Relaxed structures: Ti3NiSi4

One point defect at a time was put into Ti3NiSi4: Si vacancy (next to 2 Ni, 2 Si and 5 Ti); Ti vacancy (8-fold site); Ti interstitial. The perfect cell has 32 atoms. Its lattice was held, and the atoms relaxed.

A neutral Si vacancy (next to 2 Ni, 2 Si and 5 Ti) in Ti3NiSi4 (Pm), 32-atom cell, relaxed in PBEsol:
31
Lattice="0 7.741 0 4.2049 3.8705 -5.3266 -5.6147 0 -6.4011" pbc="T T T"
Ti -0.466 5.85 -10.606
Ti -0.466 9.632 -10.606
Si -0.662 3.87 -8.933
Si -0.671 7.741 -8.855
Si -2.153 5.785 -8.604
Si -2.153 9.697 -8.604
Ti 0.318 5.76 -7.539
Ti 0.318 9.722 -7.539
Si -3.551 3.87 -6.707
Si -3.478 7.741 -6.718
Ni -0.951 3.87 -6.504
Ni -0.929 7.741 -6.47
Si 1.412 7.741 -6.149
Si -2.055 1.936 -6.015
Si -2.055 5.805 -6.015
Si 2.771 5.719 -5.578
Si 2.771 9.763 -5.578
Ti 0.256 5.846 -4.707
Ti 0.256 9.636 -4.707
Ti -2.415 3.87 -4.282
Ti -2.406 7.741 -4.288
Ti 2.474 3.87 -3.739
Ti 2.507 7.741 -3.707
Si -0.009 3.87 -3.093
Si -0.002 7.741 -3.019
Si -1.475 1.916 -2.755
Si -1.475 5.825 -2.755
Ti 1.003 1.96 -1.732
Ti 1.003 5.781 -1.732
Ni -0.318 3.87 -0.594
Ni -0.114 7.741 -0.543

A neutral Ti vacancy (8-fold site) in Ti3NiSi4 (Pm), 32-atom cell, relaxed in PBEsol:
31
Lattice="0 7.741 0 4.2049 3.8705 -5.3266 -5.6147 0 -6.4011" pbc="T T T"
Ti -0.465 6.081 -10.598
Ti -0.465 9.401 -10.598
Si -0.537 3.87 -9.249
Si -0.792 7.741 -8.749
Si -2.173 5.634 -8.481
Si -2.173 9.848 -8.481
Ti 0.29 5.855 -7.602
Ti 0.29 9.627 -7.602
Si -3.634 3.87 -7.097
Ni -1.163 3.87 -6.753
Si -3.226 7.741 -6.791
Si 1.303 3.87 -6.416
Ni -5.446 7.741 -6.308
Si 1.359 7.741 -6.015
Ni -0.936 7.741 -5.949
Si -2.058 1.953 -5.818
Si -2.058 5.788 -5.818
Si 2.903 5.717 -5.521
Si 2.903 9.765 -5.521
Ti 0.323 2.233 -4.806
Ti 0.323 5.508 -4.806
Ti -2.475 3.87 -4.165
Ti 2.391 3.87 -3.671
Si -0.004 7.741 -3.639
Ti 2.56 7.741 -3.613
Si -1.478 1.827 -2.852
Si -0.043 3.87 -2.926
Si -1.478 5.914 -2.852
Ti 0.891 1.682 -1.822
Ti 0.891 6.059 -1.822
Ni -0.334 3.87 -0.647

A neutral Ti interstitial in Ti3NiSi4 (Pm), 32-atom cell, relaxed in PBEsol:
33
Lattice="0 7.741 0 4.2049 3.8705 -5.3266 -5.6147 0 -6.4011" pbc="T T T"
Ni -1.277 7.786 -11.548
Si -0.554 7.786 -9.399
Si -0.603 3.915 -8.81
Si -2.134 5.819 -8.658
Si -2.134 9.752 -8.658
Ti 0.305 6 -7.691
Ti 0.305 9.571 -7.691
Ni -1.726 7.786 -7.501
Si -3.843 7.786 -7.129
Si -3.292 3.915 -6.822
Ti 2.259 7.786 -6.65
Ni -0.817 3.915 -6.499
Si 1.483 3.915 -6.313
Si -1.879 1.94 -6.052
Si -1.879 5.89 -6.052
Si -0.154 7.786 -5.932
Ti -4.475 1.733 -5.329
Si 2.958 5.861 -5.279
Ti -4.475 6.098 -5.329
Si 2.958 9.71 -5.279
Ti 0.416 2.052 -4.7
Ti 0.416 5.779 -4.7
Ti -2.308 3.915 -4.377
Ti -2.339 7.786 -4.327
Ti 2.465 3.915 -3.592
Ti 2.416 7.786 -3.519
Si -0.103 3.915 -3.18
Si 0.024 7.786 -2.928
Si -1.477 1.943 -2.793
Si -1.477 5.888 -2.793
Ti 0.875 2.216 -1.72
Ti 0.875 5.614 -1.72
Ni -0.393 7.786 -0.593
